Relaxed structures: AuCu2Sn3

In AuCu2Sn3, one Sn atom in 18 (next to 3 Au and 3 Cu) was replaced by In or Sb. All runs used one cell of 36 atoms, in which the atoms and the lattice relaxed.

AuCu2Sn3 (P63/mmc), relaxed in BEEF-vdW (VASP):
{"group": "P6_3/mmc", "cell": {"a": 4.308, "c": 16.006}, "sites": [["Au", "2a", 0, 0, 0], ["Cu", "4e", 0, 0, 0.1712], ["Sn", "2d", "1/3", "2/3", 0.75], ["Sn", "4f", "1/3", "2/3", 0.0938]]}

In substituting for Sn (next to 3 Au and 3 Cu) in AuCu2Sn3 (P63/mmc), 1 in 18, relaxed in PBEsol (GPAW):
{"group": "P31m", "cell": {"a": 7.233, "c": 15.568}, "sites": [["Au", "3c", 0, 0.6662, 0.0002], ["Au", "3c", 0, 0.6669, 0.5], ["Cu", "3c", 0, 0.6649, 0.171], ["Cu", "3c", 0, 0.6653, 0.3289], ["Cu", "3c", 0, 0.6656, 0.8291], ["Cu", "3c", 0, 0.6666, 0.671], ["In", "1a", 0, 0, 0.0927], ["Sn", "1a", 0, 0, 0.4068], ["Sn", "1a", 0, 0, 0.7505], ["Sn", "2b", "1/3", "2/3", 0.0927], ["Sn", "2b", "1/3", "2/3", 0.4072], ["Sn", "2b", "1/3", "2/3", 0.75], ["Sn", "3c", 0, 0.3317, 0.2492], ["Sn", "3c", 0, 0.3323, 0.9076], ["Sn", "3c", 0, 0.3334, 0.5929]]}

In substituting for Sn (next to 3 Au and 3 Cu) in AuCu2Sn3 (P63/mmc), 1 in 18, relaxed in BEEF-vdW (VASP):
{"group": "P31m", "cell": {"a": 7.449, "c": 16.047}, "sites": [["Au", "3c", 0, 0.6658, 0.0001], ["Au", "3c", 0, 0.667, 0.5001], ["Cu", "3c", 0, 0.6651, 0.1713], ["Cu", "3c", 0, 0.6655, 0.8288], ["Cu", "3c", 0, 0.6656, 0.3288], ["Cu", "3c", 0, 0.6667, 0.6712], ["In", "1a", 0, 0, 0.093], ["Sn", "1a", 0, 0, 0.4061], ["Sn", "1a", 0, 0, 0.7504], ["Sn", "2b", "1/3", "2/3", 0.0935], ["Sn", "2b", "1/3", "2/3", 0.4067], ["Sn", "2b", "1/3", "2/3", 0.7498], ["Sn", "3c", 0, 0.332, 0.9062], ["Sn", "3c", 0, 0.3321, 0.2497], ["Sn", "3c", 0, 0.3336, 0.5938]]}

Sb substituting for Sn (next to 3 Au and 3 Cu) in AuCu2Sn3 (P63/mmc), 1 in 18, relaxed in PBEsol (GPAW):
{"group": "P31m", "cell": {"a": 7.262, "c": 15.517}, "sites": [["Au", "3c", 0, 0.6651, 0.9996], ["Au", "3c", 0, 0.6667, 0.5], ["Cu", "3c", 0, 0.6667, 0.6709], ["Cu", "3c", 0, 0.6669, 0.8289], ["Cu", "3c", 0, 0.6671, 0.3291], ["Cu", "3c", 0, 0.6679, 0.1708], ["Sb", "1a", 0, 0, 0.0941], ["Sn", "1a", 0, 0, 0.4065], ["Sn", "1a", 0, 0, 0.7498], ["Sn", "2b", "1/3", "2/3", 0.0936], ["Sn", "2b", "1/3", "2/3", 0.4069], ["Sn", "2b", "1/3", "2/3", 0.7498], ["Sn", "3c", 0, 0.3331, 0.5933], ["Sn", "3c", 0, 0.3336, 0.9064], ["Sn", "3c", 0, 0.3346, 0.2507]]}

Sb substituting for Sn (next to 3 Au and 3 Cu) in AuCu2Sn3 (P63/mmc), 1 in 18, relaxed in BEEF-vdW (VASP):
{"group": "P31m", "cell": {"a": 7.475, "c": 15.987}, "sites": [["Au", "3c", 0, 0.6648, 0.9996], ["Au", "3c", 0, 0.6669, 0.5], ["Cu", "3c", 0, 0.6666, 0.6711], ["Cu", "3c", 0, 0.6671, 0.3289], ["Cu", "3c", 0, 0.6671, 0.8288], ["Cu", "3c", 0, 0.6689, 0.1709], ["Sb", "1a", 0, 0, 0.0951], ["Sn", "1a", 0, 0, 0.4055], ["Sn", "1a", 0, 0, 0.7498], ["Sn", "2b", "1/3", "2/3", 0.0944], ["Sn", "2b", "1/3", "2/3", 0.4066], ["Sn", "2b", "1/3", "2/3", 0.7497], ["Sn", "3c", 0, 0.3329, 0.594], ["Sn", "3c", 0, 0.3339, 0.9059], ["Sn", "3c", 0, 0.3349, 0.2503]]}
